Sc8Fe2In3Ga3 (I4/mmm)

This crystal was modelled from Sc4FeGa3 (P4/mmm) by replacing 50% of the Ga by In in an ordered pattern.

How was it computed?
Structure relaxed by r2SCAN in our DFT code. Relaxed separately: PBEsol (our DFT code) and the machine-learned potential PET-OMat-S.

Computing times, on virtual CPUs of a shared AMD EPYC server
Method | k-points | One run
r2SCAN (our DFT code) | 7×7×7 | 2.3 min on 1 CPU
r2SCAN (VASP) | 7×7×7 | not given
PBEsol (our DFT code) | 7×7×7 | 87 s on 1 CPU
r2SCAN+rVV10 (our DFT code) | 7×7×7 | 46 s on 2 CPUs
PET-OMat-S | n/a | under 1 s on 1 CPU
One run is the wall time to compute the 16-atom cell from scratch, at fixed geometry with those k-points, plus any analysis of its bands, orbitals and charges, which differs between methods.

The properties listed below are for a state with no moment on Fe. The density of states is a broadened average over interpolated bands, and can be 20% or more from the value at the Fermi level itself.

Where are the atoms?
data_Sc8Fe2In3Ga3
_symmetry_space_group_name_H-M 'I4/mmm'
_symmetry_Int_Tables_number 139
_cell_length_a 4.608
_cell_length_b 4.608
_cell_length_c 28.724
_cell_angle_alpha 90
_cell_angle_beta 90
_cell_angle_gamma 90
loop_
_atom_site_label
_atom_site_fract_x
_atom_site_fract_y
_atom_site_fract_z
Sc1 0 0.5 0.1992
Sc2 0 0.5 0.0672
Fe1 0 0 0.2497
In1 0 0 0.5
Ga1 0 0 0
Ga2 0 0 0.3669
In2 0 0 0.1334

What does the calculation predict?
Method | Formation energy (eV/atom) | Volume per atom (Å³) | Bulk modulus (GPa) | Density of states within 0.4 eV of E_F (states/eV per atom)
r2SCAN | −0.425 | 19.06 | n/a | 0.47
PBEsol | −0.461 | 18.53 | 89 | 0.59
PET-OMat-S | −0.421 | 19.38 | 79 | n/a

It has no band gap in r2SCAN, and the states at the Fermi level are mainly Sc d.

What is known of its stability?
At 0 K, PBEsol finds no imaginary vibration at the zone centre. Its r2SCAN energy of mixing from Sc4FeGa3 and Sc4FeIn3 in the P4/mmm structure is +48 meV/atom.